Relaxed structures: MnFe3Pd3Ni

Biaxial strain was applied to MnFe3Pd3Ni in the (001) plane. Positive strain is tensile. Indices refer to the conventional cell of the ordered crystal (Pmm2). The atoms and the rest of the lattice relaxed, so that the only stress is the imposed one.

MnFe3Pd3Ni (Pmm2), spin-polarized, relaxed in r2SCAN (VASP):
{"group": "Pmm2", "cell": {"a": 2.723, "b": 3.639, "c": 10.833}, "sites": [["Fe", "1a", 0, 0, 0.0047], ["Fe", "1a", 0, 0, 0.2543], ["Fe", "1a", 0, 0, 0.5022], ["Mn", "1a", 0, 0, 0.7398], ["Ni", "1d", 0.5, 0.5, 0.6195], ["Pd", "1d", 0.5, 0.5, 0.1271], ["Pd", "1d", 0.5, 0.5, 0.3801], ["Pd", "1d", 0.5, 0.5, 0.8724]]}

MnFe3Pd3Ni (Pmm2), +0.8% biaxial strain in the (001) plane, spin-polarized, relaxed in r2SCAN (VASP):
{"group": "Pmm2", "cell": {"a": 2.745, "b": 3.668, "c": 10.769}, "sites": [["Fe", "1a", 0, 0, 0.0051], ["Fe", "1a", 0, 0, 0.2542], ["Fe", "1a", 0, 0, 0.5016], ["Mn", "1a", 0, 0, 0.7402], ["Ni", "1d", 0.5, 0.5, 0.6196], ["Pd", "1d", 0.5, 0.5, 0.1269], ["Pd", "1d", 0.5, 0.5, 0.3802], ["Pd", "1d", 0.5, 0.5, 0.8722]]}

MnFe3Pd3Ni (Pmm2), +0.8% biaxial strain in the (001) plane, spin-polarized, relaxed in PBEsol (VASP):
{"group": "Pmm2", "cell": {"a": 2.689, "b": 3.667, "c": 10.529}, "sites": [["Fe", "1a", 0, 0, 0.0024], ["Fe", "1a", 0, 0, 0.2545], ["Fe", "1a", 0, 0, 0.5035], ["Mn", "1a", 0, 0, 0.7393], ["Ni", "1d", 0.5, 0.5, 0.6222], ["Pd", "1d", 0.5, 0.5, 0.1264], ["Pd", "1d", 0.5, 0.5, 0.381], ["Pd", "1d", 0.5, 0.5, 0.8708]]}

MnFe3Pd3Ni (Pmm2), +1.6% biaxial strain in the (001) plane, spin-polarized, relaxed in r2SCAN (VASP):
{"group": "Pmm2", "cell": {"a": 2.767, "b": 3.697, "c": 10.712}, "sites": [["Fe", "1a", 0, 0, 0.0055], ["Fe", "1a", 0, 0, 0.2541], ["Fe", "1a", 0, 0, 0.5009], ["Mn", "1a", 0, 0, 0.7407], ["Ni", "1d", 0.5, 0.5, 0.6197], ["Pd", "1d", 0.5, 0.5, 0.1269], ["Pd", "1d", 0.5, 0.5, 0.3802], ["Pd", "1d", 0.5, 0.5, 0.872]]}

MnFe3Pd3Ni (Pmm2), +1.6% biaxial strain in the (001) plane, spin-polarized, relaxed in PBEsol (VASP):
{"group": "Pmm2", "cell": {"a": 2.71, "b": 3.696, "c": 10.478}, "sites": [["Fe", "1a", 0, 0, 0.0026], ["Fe", "1a", 0, 0, 0.2542], ["Fe", "1a", 0, 0, 0.5031], ["Mn", "1a", 0, 0, 0.7398], ["Ni", "1d", 0.5, 0.5, 0.6223], ["Pd", "1d", 0.5, 0.5, 0.1263], ["Pd", "1d", 0.5, 0.5, 0.381], ["Pd", "1d", 0.5, 0.5, 0.8707]]}

MnFe3Pd3Ni (Pmm2), +2.4% biaxial strain in the (001) plane, spin-polarized, relaxed in r2SCAN (VASP):
{"group": "Pmm2", "cell": {"a": 2.789, "b": 3.726, "c": 10.658}, "sites": [["Fe", "1a", 0, 0, 0.0059], ["Fe", "1a", 0, 0, 0.2538], ["Fe", "1a", 0, 0, 0.5003], ["Mn", "1a", 0, 0, 0.7412], ["Ni", "1d", 0.5, 0.5, 0.6199], ["Pd", "1d", 0.5, 0.5, 0.1268], ["Pd", "1d", 0.5, 0.5, 0.3803], ["Pd", "1d", 0.5, 0.5, 0.8718]]}

MnFe3Pd3Ni (Pmm2), +2.4% biaxial strain in the (001) plane, spin-polarized, relaxed in PBEsol (VASP):
{"group": "Pmm2", "cell": {"a": 2.731, "b": 3.726, "c": 10.43}, "sites": [["Fe", "1a", 0, 0, 0.0028], ["Fe", "1a", 0, 0, 0.254], ["Fe", "1a", 0, 0, 0.5026], ["Mn", "1a", 0, 0, 0.7403], ["Ni", "1d", 0.5, 0.5, 0.6225], ["Pd", "1d", 0.5, 0.5, 0.1262], ["Pd", "1d", 0.5, 0.5, 0.3811], ["Pd", "1d", 0.5, 0.5, 0.8705]]}

MnFe3Pd3Ni (Pmm2), +2.4% biaxial strain in the (001) plane, other dimensions held, spin-polarized, relaxed in r2SCAN (VASP):
{"group": "Pmm2", "cell": {"a": 2.789, "b": 3.726, "c": 10.833}, "sites": [["Fe", "1a", 0, 0, 0.0063], ["Fe", "1a", 0, 0, 0.2539], ["Fe", "1a", 0, 0, 0.5003], ["Mn", "1a", 0, 0, 0.7408], ["Ni", "1d", 0.5, 0.5, 0.6192], ["Pd", "1d", 0.5, 0.5, 0.127], ["Pd", "1d", 0.5, 0.5, 0.38], ["Pd", "1d", 0.5, 0.5, 0.8724]]}

MnFe3Pd3Ni (Pmm2), +2.4% biaxial strain in the (001) plane, other dimensions held, spin-polarized, relaxed in PBEsol (VASP):
{"group": "Pmm2", "cell": {"a": 2.731, "b": 3.726, "c": 10.586}, "sites": [["Fe", "1a", 0, 0, 0.0034], ["Fe", "1a", 0, 0, 0.2544], ["Fe", "1a", 0, 0, 0.5023], ["Mn", "1a", 0, 0, 0.7397], ["Ni", "1d", 0.5, 0.5, 0.6219], ["Pd", "1d", 0.5, 0.5, 0.1264], ["Pd", "1d", 0.5, 0.5, 0.3809], ["Pd", "1d", 0.5, 0.5, 0.8709]]}
